Computed properties of CsKNa2TeSe (Pm)

CsKNa2TeSe was derived from CsKNa2Te2 (P4mm) by rearranging the K and Cs atoms into a pattern of space group P21/m, then replacing 50% of the Te by Se in an ordered pattern.

How was it computed?
The geometry is from HSE06 (VASP, 450 eV cutoff) under symmetry constraints. Single-point runs followed with G0W0@PBEsol (VASP).

Computing times, on virtual CPUs of a shared AMD EPYC server
Method | k-points | One run
HSE06 (VASP) | 2×3×2 | 8.1 min on 8 CPUs
r2SCAN (VASP) | 3×5×3 | 4.8 min on 2 CPUs
LAK (VASP) | 3×5×3 | 6 min on 1 CPU
B1WC (VASP) | 2×3×2 | 1.7 min on 16 CPUs
G0W0@PBEsol (VASP) | 2×3×2 | 15 min on 16 CPUs
One run is the wall time to compute the 12-atom cell from scratch, at fixed geometry with those k-points, plus any analysis of its bands, orbitals and charges, which differs between methods. Semilocal runs correct the energies, forces and stresses of HSE06 (VASP) for a coarse k-mesh, and a single run's time leaves them out.

The G0W0@PBEsol gap is rough, as its basis and k-mesh aren't fully converged. Spin-orbit coupling is left out of the properties listed below, though the crystal holds Te. The HSE06 k-mesh is coarse, which can put its gap about 0.05 eV off.

Where are the atoms?
data_CsKNa2TeSe
_symmetry_space_group_name_H-M 'Pm'
_symmetry_Int_Tables_number 6
_cell_length_a 9.658
_cell_length_b 5.036
_cell_length_c 9.659
_cell_angle_alpha 90
_cell_angle_beta 117.05
_cell_angle_gamma 90
loop_
_atom_site_label
_atom_site_fract_x
_atom_site_fract_y
_atom_site_fract_z
Na1 0.6757 0.5 0.3211
Na2 0.1822 0.5 0.8198
Na3 0.4278 0 0.0671
Na4 0.9294 0 0.5746
K1 0.6009 0.5 0.918
Cs1 0.09 0.5 0.4008
Se1 0.7727 0 0.2163
Se2 0.2768 0 0.7285
Te1 0.3135 0.5 0.1733
Te2 0.8213 0.5 0.6925
K2 0.9999 0 0.9975
Cs2 0.4906 0 0.5098

What does the calculation predict?
Property | Method and value
Band gap (eV) | HSE06 gives 2.70, G0W0@PBEsol gives 3.16
Formation energy (eV/atom) | HSE06 gives −1.151
Volume per atom (Å³) | HSE06 gives 34.86

In HSE06 the gap is indirect; the valence edge is mainly Te p. LDA in the program GPAW disagrees on the band gap, giving 1.65 eV. Local-orbital LDA in the program SIESTA disagrees on the band gap, giving 1.66 eV. MN12-L in the program VASP has no result, as it failed a test of convergence. evGW0@r2SCAN in the program VASP has no result, as its cycles of GW didn't settle.

What is known of its stability?
At 0 K, the machine-learned potential MACE-MPA-0 finds no imaginary vibration in a supercell of 24 atoms. Its HSE06 energy of mixing from CsKNa2Te2 and CsKNa2Se2 in the P21/m structure is +9 meV/atom.